Relaxed structures: SnCdSSe

In a sheet of SnCdSSe, every Cd atom was replaced by Zn or Pb. Each began in the structure of SnCdSSe, and the atoms and the in-plane lattice relaxed within its symmetry.

A sheet of SnZnSSe, held on the lattice of SnCdSSe, relaxed in PBEsol (GPAW):
4
Lattice="4.158 0 0 0 4.2988 0 0 0 15.8813" pbc="T T F"
Sn 0 4.08 6.748
Se 2.079 2.203 6.821
Zn 2.079 1.033 8.927
S 0 0.086 9.355
